Relaxed structures: Rb2NaAgTi2O6

Shear strain was applied to Rb2NaAgTi2O6 between [001] and [010]. The strain is the decrease of the right angle between them, in hundredths of a radian. Indices refer to the conventional cell of the ordered crystal (C2). Only the atoms relaxed in the strained cells.

Rb2NaAgTi2O6 (C2), relaxed in r2SCAN (VASP):
{"group": "C2", "cell": {"a": 5.932, "b": 11.122, "c": 5.562, "beta": 94.75}, "sites": [["Ag", "2b", 0, 0.4147, 0.5], ["Na", "2a", 0, 0.576, 0], ["O", "2a", 0, 0.7903, 0], ["O", "2b", 0, 0.2101, 0.5], ["O", "4c", 0.2108, 0.9887, 0.751], ["O", "4c", 0.2111, 0.0178, 0.2466], ["Rb", "2a", 0, 0.2645, 0], ["Rb", "2b", 0, 0.7306, 0.5], ["Ti", "2a", 0, 0.949, 0], ["Ti", "2b", 0, 0.052, 0.5]]}

Rb2NaAgTi2O6 (C2), +2.25% shear strain between [001] and [010], relaxed in r2SCAN (VASP):
12
Lattice="-0.315 -5.5643 -2.9547 -0.1899 5.5584 -2.955 5.5616 0.0626 -0.0167" pbc="T T T"
O -0.396 -0.183 -4.677
O 2.402 0.173 -4.664
Rb 3.865 -2.574 -3.008
Na 3.942 0.888 -2.996
O 3.976 3.274 -3.028
Ti 3.984 5.038 -2.986
Ti 1.078 -4.97 -2.944
O 1.075 -3.213 -2.892
Ag 1.104 -0.937 -2.92
Rb 1.189 2.578 -2.919
O 2.686 -0.041 -1.266
O 5.436 0.308 -1.257

Rb2NaAgTi2O6 (C2), +2.25% shear strain between [001] and [010], relaxed in PBEsol (VASP):
12
Lattice="-0.3224 -5.534 -2.9399 -0.1979 5.5282 -2.9399 5.5333 0.0623 0.0003" pbc="T T T"
O -0.407 -0.189 -4.653
O 2.367 0.182 -4.628
Rb 3.839 -2.563 -2.971
Na 3.911 0.879 -2.961
O 3.946 3.247 -2.986
Ti 3.955 5.006 -2.953
Ti 1.064 -4.938 -2.93
O 1.064 -3.178 -2.889
Ag 1.087 -0.932 -2.907
Rb 1.172 2.589 -2.909
O 2.669 -0.067 -1.25
O 5.412 0.302 -1.238

Rb2NaAgTi2O6 (C2), +4.5% shear strain between [001] and [010], relaxed in r2SCAN (VASP):
12
Lattice="-0.3775 -5.5673 -2.9545 -0.1274 5.5555 -2.9552 5.5616 0.1252 -0.0167" pbc="T T T"
O -0.392 -0.208 -4.685
O 2.402 0.177 -4.659
O 4.036 3.318 -3.051
Rb 3.815 -2.527 -3.025
Na 3.96 0.936 -3.002
Ti 4.049 5.082 -2.992
Ti 1.017 -4.958 -2.94
O 1.016 -3.201 -2.871
Ag 1.072 -0.925 -2.903
Rb 1.239 2.586 -2.906
O 2.691 0.01 -1.273
O 5.436 0.391 -1.251

Rb2NaAgTi2O6 (C2), +4.5% shear strain between [001] and [010], relaxed in PBEsol (VASP):
12
Lattice="-0.3846 -5.537 -2.9399 -0.1357 5.5253 -2.9399 5.5333 0.1245 0.0003" pbc="T T T"
O -0.4 -0.233 -4.666
O 2.367 0.166 -4.622
Rb 3.787 -2.515 -3.002
Na 3.931 0.925 -2.984
O 4.004 3.291 -3.033
Ti 4.02 5.049 -2.966
Ti 1.006 -4.926 -2.92
Ag 1.05 -0.922 -2.874
Rb 1.22 2.598 -2.88
O 1.005 -3.167 -2.841
O 2.676 0.007 -1.26
O 5.412 0.403 -1.231

Rb2NaAgTi2O6 (C2), +6.75% shear strain between [001] and [010], relaxed in r2SCAN (VASP):
12
Lattice="-0.4401 -5.5702 -2.9543 -0.0648 5.5526 -2.9554 5.5616 0.1878 -0.0167" pbc="T T T"
O -0.386 -0.236 -4.694
O 2.402 0.18 -4.656
O 4.096 3.363 -3.075
Rb 3.766 -2.478 -3.039
Na 3.978 0.982 -3.01
Ti 4.113 5.126 -2.999
Ti 0.957 -4.946 -2.935
Ag 1.041 -0.915 -2.887
Rb 1.287 2.597 -2.893
O 0.955 -3.19 -2.845
O 2.695 0.064 -1.279
O 5.435 0.475 -1.245

Rb2NaAgTi2O6 (C2), +6.75% shear strain between [001] and [010], relaxed in PBEsol (VASP):
12
Lattice="-0.4468 -5.5399 -2.9399 -0.0735 5.5223 -2.9399 5.5333 0.1868 0.0003" pbc="T T T"
O -0.393 -0.265 -4.676
O 2.368 0.163 -4.618
O 4.062 3.337 -3.062
Rb 3.738 -2.465 -3.021
Na 3.949 0.972 -2.998
Ti 4.085 5.093 -2.974
Ti 0.947 -4.914 -2.914
Ag 1.013 -0.913 -2.852
Rb 1.267 2.606 -2.861
O 0.946 -3.157 -2.81
O 2.683 0.068 -1.266
O 5.413 0.49 -1.225
